Relaxed structures: Ga4AlP2As3

In Ga4AlP2As3, every P atom was replaced by N or Sb. Each began in the structure of Ga4AlP2As3, and the atoms and the lattice relaxed within its symmetry.

Ga4AlP2As3 (R3m), relaxed in r2SCAN:
{"group": "R3m", "cell": {"a": 3.948, "c": 48.373}, "sites": [["Al", "3a", 0, 0, 0.1992], ["As", "3a", 0, 0, 0.0493], ["As", "3a", 0, 0, 0.25], ["As", "3a", 0, 0, 0.4506], ["Ga", "3a", 0, 0, 0.4], ["Ga", "3a", 0, 0, 0.6009], ["Ga", "3a", 0, 0, 0.8014], ["Ga", "3a", 0, 0, 0.9985], ["P", "3a", 0, 0, 0.6497], ["P", "3a", 0, 0, 0.8505]]}

Ga4AlP2As3 (R3m), relaxed in PBEsol:
{"group": "R3m", "cell": {"a": 3.942, "c": 48.296}, "sites": [["Al", "3a", 0, 0, 0.1992], ["As", "3a", 0, 0, 0.0492], ["As", "3a", 0, 0, 0.25], ["As", "3a", 0, 0, 0.4506], ["Ga", "3a", 0, 0, 0.4], ["Ga", "3a", 0, 0, 0.601], ["Ga", "3a", 0, 0, 0.8015], ["Ga", "3a", 0, 0, 0.9985], ["P", "3a", 0, 0, 0.6498], ["P", "3a", 0, 0, 0.8505]]}

Ga4AlN2As3 (R3m), relaxed in r2SCAN:
{"group": "R3m", "cell": {"a": 3.666, "c": 45.686}, "sites": [["Al", "3a", 0, 0, 0.8042], ["As", "3a", 0, 0, 0.5465], ["As", "3a", 0, 0, 0.751], ["As", "3a", 0, 0, 0.9544], ["Ga", "3a", 0, 0, 0.0081], ["Ga", "3a", 0, 0, 0.1908], ["Ga", "3a", 0, 0, 0.3952], ["Ga", "3a", 0, 0, 0.5994], ["N", "3a", 0, 0, 0.1478], ["N", "3a", 0, 0, 0.3526]]}

Ga4AlN2As3 (R3m), relaxed in PBEsol:
{"group": "R3m", "cell": {"a": 3.654, "c": 45.784}, "sites": [["Al", "3a", 0, 0, 0.8044], ["As", "3a", 0, 0, 0.5465], ["As", "3a", 0, 0, 0.7512], ["As", "3a", 0, 0, 0.9546], ["Ga", "3a", 0, 0, 0.0084], ["Ga", "3a", 0, 0, 0.1905], ["Ga", "3a", 0, 0, 0.395], ["Ga", "3a", 0, 0, 0.5993], ["N", "3a", 0, 0, 0.1476], ["N", "3a", 0, 0, 0.3525]]}

Ga4AlSb2As3 (R3m), relaxed in r2SCAN:
{"group": "R3m", "cell": {"a": 4.15, "c": 50.864}, "sites": [["Al", "3a", 0, 0, 0.2018], ["As", "3a", 0, 0, 0.0515], ["As", "3a", 0, 0, 0.2502], ["As", "3a", 0, 0, 0.4483], ["Ga", "3a", 0, 0, 0.0033], ["Ga", "3a", 0, 0, 0.3999], ["Ga", "3a", 0, 0, 0.5988], ["Ga", "3a", 0, 0, 0.7967], ["Sb", "3a", 0, 0, 0.6508], ["Sb", "3a", 0, 0, 0.8488]]}

Ga4AlSb2As3 (R3m), relaxed in PBEsol:
{"group": "R3m", "cell": {"a": 4.14, "c": 50.76}, "sites": [["Al", "3a", 0, 0, 0.7982], ["As", "3a", 0, 0, 0.5517], ["As", "3a", 0, 0, 0.7497], ["As", "3a", 0, 0, 0.9485], ["Ga", "3a", 0, 0, 0.2034], ["Ga", "3a", 0, 0, 0.4013], ["Ga", "3a", 0, 0, 0.6001], ["Ga", "3a", 0, 0, 0.9967], ["Sb", "3a", 0, 0, 0.1513], ["Sb", "3a", 0, 0, 0.3492]]}
